Relaxed structures: Ba2Sr2MoRuO8

In Ba2Sr2MoRuO8, one Sr atom in 6 (site 1 of 2) was replaced by Na, Ca or Y. All runs used one cell of 42 atoms, in which the atoms and the lattice relaxed.

Ba2Sr2MoRuO8 (C2), relaxed in PBE:
{"group": "C2", "cell": {"a": 5.599, "b": 13.28, "c": 5.595, "beta": 90.0}, "sites": [["Ba", "2a", 0, 0.3518, 0], ["Ba", "2b", 0, 0.8497, 0.5], ["Mo", "2a", 0, 0.0022, 0], ["O", "2a", 0, 0.1553, 0], ["O", "2a", 0, 0.8456, 0], ["O", "2b", 0, 0.3335, 0.5], ["O", "2b", 0, 0.6588, 0.5], ["O", "4c", 0.2444, 0.0037, 0.7565], ["O", "4c", 0.2446, 0.0036, 0.2435], ["Ru", "2b", 0, 0.5003, 0.5], ["Sr", "2a", 0, 0.6425, 0], ["Sr", "2b", 0, 0.1457, 0.5]]}

Ca substituting for Sr (site 1 of 2) in Ba2Sr2MoRuO8 (C2), 1 in 6, relaxed in PBE:
42
Lattice="-7.8984 0.0034 0 1.9773 -5.9285 6.6338 -1.9773 5.9285 6.6338" pbc="T T T"
O 0 0 2.04
O -3.949 0.002 2.209
O -5.974 -1.923 4.527
O -1.924 1.927 4.527
O -1.942 -1.956 4.573
O -5.956 1.959 4.573
Sr -3.932 -3.977 4.743
Sr 0.011 -3.922 4.697
Sr -3.949 0.002 4.692
Sr -7.909 3.925 4.697
Sr -3.966 3.981 4.743
Ca 0 0 4.867
O -5.913 -3.994 6.574
O -1.97 -3.901 6.579
Ru -5.922 -1.968 6.624
O -3.898 -1.975 6.568
Mo -1.97 -1.973 6.599
O -0.039 -1.95 6.584
O -5.948 0.049 6.578
O -1.951 -0.046 6.578
O -7.859 1.954 6.584
Mo -5.929 1.977 6.599
O -4.001 1.979 6.568
Ru -1.976 1.971 6.624
O -5.928 3.904 6.579
O -1.986 3.998 6.574
Ba -3.957 -3.959 8.608
Ba 0.015 -3.964 8.637
Ba -3.949 0.002 8.622
Ba 0 0 8.608
Ba -7.913 3.967 8.637
Ba -3.941 3.962 8.608
O -1.974 -1.975 8.68
O -5.924 1.978 8.68
O -5.916 -1.977 8.843
O -1.983 1.98 8.843
O -3.949 0.002 11.154
O 0 0 11.204
O -5.97 0.005 13.216
O -1.928 -0.001 13.216
Mo 0 0 13.238
Ru -3.949 0.002 13.261

Y substituting for Sr (site 1 of 2) in Ba2Sr2MoRuO8 (C2), 1 in 6, spin-polarized, relaxed in PBE:
42
Lattice="-7.8856 0.0139 0 1.9817 -5.9727 6.5949 -1.9817 5.9727 6.5949" pbc="T T T"
Ru -3.943 0.007 0
O -3.943 0.007 2.2
O 0 0 2.35
O -1.746 -1.804 4.532
O -6.18 -1.718 4.493
O -1.706 1.732 4.493
O -6.14 1.818 4.532
Y 0 0 4.591
Sr -3.851 -4.093 4.727
Sr 0.016 -3.878 4.673
Sr -3.943 0.007 4.661
Sr -7.902 3.892 4.673
Sr -4.035 4.106 4.727
O -3.876 -1.977 6.438
O -4.009 1.991 6.438
O -5.889 -3.993 6.489
O -1.955 -3.916 6.496
O -5.931 3.929 6.496
O -1.997 4.007 6.489
Ru -5.917 -1.952 6.59
Mo -1.947 -1.956 6.577
O -0.032 -1.959 6.647
O -5.945 0.046 6.605
O -1.941 -0.032 6.605
O -7.854 1.973 6.647
Mo -5.939 1.97 6.577
Ru -1.968 1.966 6.59
Ba -3.951 -3.975 8.532
Ba -3.935 3.989 8.532
Ba 0.021 -4.004 8.559
Ba -3.943 0.007 8.556
Ba 0 0 8.563
Ba -7.906 4.018 8.559
O -2.006 -2.008 8.677
O -5.88 2.022 8.677
O -5.862 -2.014 8.787
O -2.023 2.028 8.787
O -3.943 0.007 11.084
O 0 0 11.122
Mo 0 0 13.1
O -5.963 0.003 13.154
O -1.923 0.011 13.154
